Monoclinic La4Pt2Pd2As3P from first principles

La4Pt2Pd2As3P was modelled from La2PtPdP2 (P-6m2) by replacing 75% of the P by As in an ordered pattern, then rearranging the As and P atoms into a pattern of space group C2.

Method
We optimised the atoms and lattice with plane-wave PBEsol in VASP, keeping the symmetry. For comparison we relaxed it with the machine-learned potential SevenNet-l3i5.

Computing times, on virtual CPUs of a shared Intel Xeon server
Method | k-points | One run
PBEsol (VASP) | 3×3×3 | 5.9 min on 6 CPUs
r2SCAN-L (VASP) | 3×3×3 | 27 min on 6 CPUs
HSE06 (VASP) | 2×2×2 | 21 min on 16 CPUs
SevenNet-l3i5 | n/a | 1.4 s on 1 CPU
One run is the wall time to compute the 24-atom cell from scratch, at fixed geometry with those k-points, plus any analysis of its bands, orbitals and charges, which differs between methods.

The formation energy's elemental references include orthorhombic P.

Properties
Method | Formation energy (eV/atom) | Volume per atom (Å³)
PBEsol | −1.311 | 21.44
SevenNet-l3i5 | −1.317 | 22.41

It has no band gap in PBEsol. The hybrid MN15 in the program VASP has no result, as it ends with partly filled bands, in which exact exchange at long range can trap a run.

Stability
At 0 K, SevenNet-l3i5 finds a vibration that is very soft or unstable.

Structure
Monoclinic, C2 (No. 5), with a = 8.629 Å, b = 14.937 Å, c = 9.077 Å, β = 118.4°
As 4c (0.249, 0.8314, 0.002), 2a (0, 0.5837, 0), 4c (0.251, 0.4163, 0.499), 2b (0, 0.1646, 1/2)
P 2a (0, 0.0821, 0), 2b (0, 0.6657, 1/2)
Pd 2b (0, 0.3323, 1/2), 4c (0.259, 0.0851, 0.502), 2b (0, 0.8268, 1/2)
La 4c (0.376, 0.4990, 0.248), 4c (0.127, 0.2475, 0.250), 4c (0.124, 0.7486, 0.253), 4c (0.373, 0.0005, 0.250)
Pt 2a (0, 0.4155, 0), 4c (0.261, 0.6622, 0.001), 2a (0, 0.9222, 0)